Computed properties of BaLa8Ir4 (C2/m)

The starting structure is a calculated one from the Alexandria database (agm006051320).

How was it computed?
Structure relaxed by PBEsol in our DFT code. Also run on that structure: the hybrid HSE06 (our DFT code). Relaxed separately: the machine-learned potential MACE-MPA-0.

Computing times, on virtual CPUs of a shared AMD EPYC server
Method | k-points | One run
PBEsol (our DFT code) | 7×7×7 | 3.3 min on 8 CPUs
r2SCAN (VASP) | 7×7×7 | not given
TM (VASP) | 7×7×7 | not given
HSE06 (our DFT code) | 7×7×7 | 5.3 min on 16 CPUs
MACE-MPA-0 | n/a | under 1 s on 1 CPU
One run is the wall time to compute the 13-atom cell from scratch, at fixed geometry with those k-points, plus any analysis of its bands, orbitals and charges, which differs between methods.

HSE06 tends to make a metal's bands too wide and its moments too large, so a GGA is often nearer to measurement. The density of states is a broadened average over interpolated bands, and can be 20% or more from the value at the Fermi level itself. The k-mesh alone can make changes of about 3% in the density of states, so its trend here is hardly resolved.

Where are the atoms?
Monoclinic, C2/m (No. 12), with a = 20.270 Å, b = 4.248 Å, c = 13.771 Å, β = 131.6°
Ba 2a (0, 0, 0)
La 4i (0.0434, 0, 0.7333), 4i (0.7090, 0, 0.0688), 4i (0.3330, 0, 0.6521), 4i (0.3631, 0, 0.4077)
Ir 4i (0.1448, 0, 0.4617), 4i (0.3341, 0, 0.1758)

What does the calculation predict?
Method | Formation energy (eV/atom) | Volume per atom (Å³) | Bulk modulus (GPa) | Density of states within 0.4 eV of E_F (states/eV per atom)
PBEsol | −0.475 | 34.10 | n/a | 0.92
HSE06 | n/a | n/a | n/a | 0.72
MACE-MPA-0 | −0.579 | 35.80 | 35 | n/a

It has no band gap in PBEsol. It has none in HSE06 either.

What is known of its stability?
At 0 K, MACE-MPA-0 finds no imaginary vibration in a supercell of 52 atoms.